Relaxed structures: Cu3Sn4

Shear strain was applied to Cu3Sn4 between [100] and [010]. The strain is the decrease of the right angle between them, in hundredths of a radian. Only the atoms relaxed in the strained cells.

Cu3Sn4 (C2/m), relaxed in r2SCAN (our DFT code):
{"group": "C2/m", "cell": {"a": 12.506, "b": 4.217, "c": 5.477, "beta": 107.33}, "sites": [["Cu", "2a", 0, 0, 0], ["Cu", "4i", 0.2136, 0, 0.3461], ["Sn", "4i", 0.0661, 0.5, 0.3141], ["Sn", "4i", 0.174, 0, 0.8189]]}

Cu3Sn4 (C2/m), relaxed in PBEsol (our DFT code):
{"group": "C2/m", "cell": {"a": 12.396, "b": 4.188, "c": 5.469, "beta": 107.91}, "sites": [["Cu", "2a", 0, 0, 0], ["Cu", "4i", 0.2138, 0, 0.3441], ["Sn", "4i", 0.0659, 0.5, 0.3135], ["Sn", "4i", 0.1727, 0, 0.8153]]}

Cu3Sn4 (C2/m), relaxed in SG4 (VASP):
{"group": "C2/m", "cell": {"a": 12.362, "b": 4.186, "c": 5.474, "beta": 108.29}, "sites": [["Cu", "2a", 0, 0, 0], ["Cu", "4i", 0.2136, 0, 0.3433], ["Sn", "4i", 0.0654, 0.5, 0.3134], ["Sn", "4i", 0.1723, 0, 0.8138]]}

Cu3Sn4 (C2/m), relaxed in r2SCAN+D3(BJ)-ATM (our DFT code):
{"group": "C2/m", "cell": {"a": 12.437, "b": 4.195, "c": 5.457, "beta": 107.46}, "sites": [["Cu", "2a", 0, 0, 0], ["Cu", "4i", 0.2136, 0, 0.3454], ["Sn", "4i", 0.0657, 0.5, 0.3142], ["Sn", "4i", 0.1738, 0, 0.818]]}

Cu3Sn4 (C2/m), relaxed in HSE12 (our DFT code):
{"group": "C2/m", "cell": {"a": 12.652, "b": 4.24, "c": 5.44, "beta": 107.02}, "sites": [["Cu", "2a", 0, 0, 0], ["Cu", "4i", 0.2133, 0, 0.3451], ["Sn", "4i", 0.0661, 0.5, 0.3155], ["Sn", "4i", 0.1731, 0, 0.8172]]}

Cu3Sn4 (C2/m), relaxed in HSE06 (our DFT code):
{"group": "C2/m", "cell": {"a": 12.66, "b": 4.24, "c": 5.455, "beta": 107.08}, "sites": [["Cu", "2a", 0, 0, 0], ["Cu", "4i", 0.2135, 0, 0.3448], ["Sn", "4i", 0.0662, 0.5, 0.3154], ["Sn", "4i", 0.1729, 0, 0.8168]]}

Cu3Sn4 (C2/m), relaxed in LDA (SIESTA):
{"group": "C2/m", "cell": {"a": 12.33, "b": 4.149, "c": 5.444, "beta": 108.1}, "sites": [["Cu", "2a", 0, 0, 0], ["Cu", "4i", 0.2134, 0, 0.3482], ["Sn", "4i", 0.0655, 0.5, 0.3144], ["Sn", "4i", 0.1728, 0, 0.8177]]}

Cu3Sn4 (C2/m), +1.12% shear strain between [100] and [010], relaxed in r2SCAN (our DFT code):
{"group": "P-1", "cell": {"a": 4.217, "b": 5.477, "c": 6.576, "alpha": 106.36, "beta": 108.06, "gamma": 90.19}, "sites": [["Cu", "1a", 0, 0, 0], ["Cu", "2i", 0.2133, 0.3462, 0.4272], ["Sn", "2i", 0.1756, 0.8189, 0.3481], ["Sn", "2i", 0.4327, 0.686, 0.8679]]}

Cu3Sn4 (C2/m), +1.12% shear strain between [100] and [010], relaxed in PBEsol (our DFT code):
{"group": "P-1", "cell": {"a": 4.188, "b": 5.468, "c": 6.521, "alpha": 106.93, "beta": 108.09, "gamma": 90.2}, "sites": [["Cu", "1a", 0, 0, 0], ["Cu", "2i", 0.2134, 0.3441, 0.4276], ["Sn", "2i", 0.1743, 0.8154, 0.3454], ["Sn", "2i", 0.4329, 0.6866, 0.8681]]}

Cu3Sn4 (C2/m), +1.12% shear strain between [100] and [010], relaxed in r2SCAN+D3(BJ)-ATM (our DFT code):
{"group": "P-1", "cell": {"a": 4.196, "b": 5.46, "c": 6.539, "alpha": 106.52, "beta": 108.07, "gamma": 90.2}, "sites": [["Cu", "1a", 0, 0, 0], ["Cu", "2i", 0.2132, 0.3454, 0.4272], ["Sn", "2i", 0.1754, 0.8181, 0.3476], ["Sn", "2i", 0.4331, 0.6858, 0.8687]]}

Cu3Sn4 (C2/m), +1.12% shear strain between [100] and [010], relaxed in HSE12 (our DFT code):
{"group": "P-1", "cell": {"a": 4.239, "b": 5.442, "c": 6.647, "alpha": 106.13, "beta": 107.95, "gamma": 90.2}, "sites": [["Cu", "1a", 0, 0, 0], ["Cu", "2i", 0.2131, 0.3452, 0.4266], ["Sn", "2i", 0.1749, 0.8172, 0.3463], ["Sn", "2i", 0.4324, 0.6845, 0.868]]}

Cu3Sn4 (C2/m), +1.12% shear strain between [100] and [010], relaxed in HSE06 (our DFT code):
{"group": "P-1", "cell": {"a": 4.24, "b": 5.456, "c": 6.652, "alpha": 106.18, "beta": 107.94, "gamma": 90.2}, "sites": [["Cu", "1a", 0, 0, 0], ["Cu", "2i", 0.2133, 0.3449, 0.427], ["Sn", "2i", 0.1748, 0.8168, 0.3459], ["Sn", "2i", 0.4323, 0.6846, 0.8677]]}

Cu3Sn4 (C2/m), +1.12% shear strain between [100] and [010], relaxed in LDA (SIESTA):
{"group": "P-1", "cell": {"a": 4.149, "b": 5.442, "c": 6.482, "alpha": 107.1, "beta": 108.02, "gamma": 90.2}, "sites": [["Cu", "1a", 0, 0, 0], ["Cu", "2i", 0.2128, 0.3482, 0.4268], ["Sn", "2i", 0.1746, 0.8178, 0.3456], ["Sn", "2i", 0.4334, 0.6857, 0.869]]}

Cu3Sn4 (C2/m), +2.25% shear strain between [100] and [010], relaxed in r2SCAN (our DFT code):
{"group": "P-1", "cell": {"a": 4.218, "b": 5.477, "c": 6.553, "alpha": 106.35, "beta": 107.48, "gamma": 90.39}, "sites": [["Cu", "1a", 0, 0, 0], ["Cu", "2i", 0.213, 0.3462, 0.4273], ["Sn", "2i", 0.1773, 0.819, 0.3481], ["Sn", "2i", 0.4315, 0.686, 0.868]]}

Cu3Sn4 (C2/m), +2.25% shear strain between [100] and [010], relaxed in PBEsol (our DFT code):
{"group": "P-1", "cell": {"a": 4.189, "b": 5.468, "c": 6.499, "alpha": 106.92, "beta": 107.51, "gamma": 90.4}, "sites": [["Cu", "1a", 0, 0, 0], ["Cu", "2i", 0.213, 0.3442, 0.4277], ["Sn", "2i", 0.176, 0.8154, 0.3454], ["Sn", "2i", 0.4318, 0.6866, 0.8682]]}

Cu3Sn4 (C2/m), +2.25% shear strain between [100] and [010], relaxed in r2SCAN+D3(BJ)-ATM (our DFT code):
{"group": "P-1", "cell": {"a": 4.196, "b": 5.46, "c": 6.517, "alpha": 106.51, "beta": 107.49, "gamma": 90.39}, "sites": [["Cu", "1a", 0, 0, 0], ["Cu", "2i", 0.2129, 0.3455, 0.4272], ["Sn", "2i", 0.1771, 0.8182, 0.3476], ["Sn", "2i", 0.4318, 0.6858, 0.8687]]}

Cu3Sn4 (C2/m), +2.25% shear strain between [100] and [010], relaxed in HSE12 (our DFT code):
{"group": "P-1", "cell": {"a": 4.24, "b": 5.442, "c": 6.625, "alpha": 106.12, "beta": 107.37, "gamma": 90.39}, "sites": [["Cu", "1a", 0, 0, 0], ["Cu", "2i", 0.2129, 0.3452, 0.4267], ["Sn", "2i", 0.1768, 0.8173, 0.3463], ["Sn", "2i", 0.4308, 0.6845, 0.868]]}

Cu3Sn4 (C2/m), +2.25% shear strain between [100] and [010], relaxed in HSE06 (our DFT code):
{"group": "P-1", "cell": {"a": 4.24, "b": 5.457, "c": 6.629, "alpha": 106.18, "beta": 107.36, "gamma": 90.39}, "sites": [["Cu", "1a", 0, 0, 0], ["Cu", "2i", 0.213, 0.345, 0.4271], ["Sn", "2i", 0.1766, 0.8169, 0.3459], ["Sn", "2i", 0.4308, 0.6846, 0.8677]]}

Cu3Sn4 (C2/m), +2.25% shear strain between [100] and [010], relaxed in LDA (SIESTA):
{"group": "P-1", "cell": {"a": 4.15, "b": 5.442, "c": 6.46, "alpha": 107.09, "beta": 107.44, "gamma": 90.4}, "sites": [["Cu", "1a", 0, 0, 0], ["Cu", "2i", 0.2124, 0.3482, 0.4269], ["Sn", "2i", 0.1763, 0.8178, 0.3457], ["Sn", "2i", 0.4323, 0.6857, 0.8691]]}

Cu3Sn4 (C2/m), +3.38% shear strain between [100] and [010], relaxed in r2SCAN (our DFT code):
{"group": "P-1", "cell": {"a": 4.218, "b": 5.477, "c": 6.531, "alpha": 106.35, "beta": 106.89, "gamma": 90.59}, "sites": [["Cu", "1a", 0, 0, 0], ["Cu", "2i", 0.2127, 0.3464, 0.4274], ["Sn", "2i", 0.1789, 0.8191, 0.3482], ["Sn", "2i", 0.4302, 0.686, 0.8681]]}

Cu3Sn4 (C2/m), +3.38% shear strain between [100] and [010], relaxed in PBEsol (our DFT code):
{"group": "P-1", "cell": {"a": 4.189, "b": 5.468, "c": 6.476, "alpha": 106.91, "beta": 106.92, "gamma": 90.6}, "sites": [["Cu", "1a", 0, 0, 0], ["Cu", "2i", 0.2127, 0.3442, 0.4278], ["Sn", "2i", 0.1776, 0.8155, 0.3455], ["Sn", "2i", 0.4306, 0.6866, 0.8683]]}

Cu3Sn4 (C2/m), +3.38% shear strain between [100] and [010], relaxed in SG4 (VASP):
{"group": "P-1", "cell": {"a": 4.186, "b": 5.472, "c": 6.46, "alpha": 107.26, "beta": 106.96, "gamma": 90.6}, "sites": [["Cu", "1a", 0, 0, 0], ["Cu", "2i", 0.2124, 0.3435, 0.4273], ["Sn", "2i", 0.1774, 0.814, 0.3447], ["Sn", "2i", 0.4312, 0.6867, 0.8695]]}

Cu3Sn4 (C2/m), +3.38% shear strain between [100] and [010], relaxed in r2SCAN+D3(BJ)-ATM (our DFT code):
{"group": "P-1", "cell": {"a": 4.196, "b": 5.46, "c": 6.495, "alpha": 106.51, "beta": 106.9, "gamma": 90.59}, "sites": [["Cu", "1a", 0, 0, 0], ["Cu", "2i", 0.2127, 0.3456, 0.4273], ["Sn", "2i", 0.1787, 0.8183, 0.3477], ["Sn", "2i", 0.4306, 0.6858, 0.8688]]}

Cu3Sn4 (C2/m), +3.38% shear strain between [100] and [010], relaxed in HSE12 (our DFT code):
{"group": "P-1", "cell": {"a": 4.24, "b": 5.442, "c": 6.602, "alpha": 106.12, "beta": 106.78, "gamma": 90.59}, "sites": [["Cu", "1a", 0, 0, 0], ["Cu", "2i", 0.2127, 0.3453, 0.4267], ["Sn", "2i", 0.1787, 0.8174, 0.3463], ["Sn", "2i", 0.4293, 0.6845, 0.8681]]}

Cu3Sn4 (C2/m), +3.38% shear strain between [100] and [010], relaxed in HSE06 (our DFT code):
{"group": "P-1", "cell": {"a": 4.241, "b": 5.457, "c": 6.607, "alpha": 106.17, "beta": 106.77, "gamma": 90.59}, "sites": [["Cu", "1a", 0, 0, 0], ["Cu", "2i", 0.2128, 0.3451, 0.4272], ["Sn", "2i", 0.1784, 0.8169, 0.346], ["Sn", "2i", 0.4294, 0.6847, 0.8678]]}

Cu3Sn4 (C2/m), +3.38% shear strain between [100] and [010], relaxed in LDA (SIESTA):
{"group": "P-1", "cell": {"a": 4.15, "b": 5.442, "c": 6.438, "alpha": 107.09, "beta": 106.85, "gamma": 90.6}, "sites": [["Cu", "1a", 0, 0, 0], ["Cu", "2i", 0.212, 0.3483, 0.427], ["Sn", "2i", 0.1781, 0.8179, 0.3458], ["Sn", "2i", 0.4312, 0.6857, 0.8692]]}
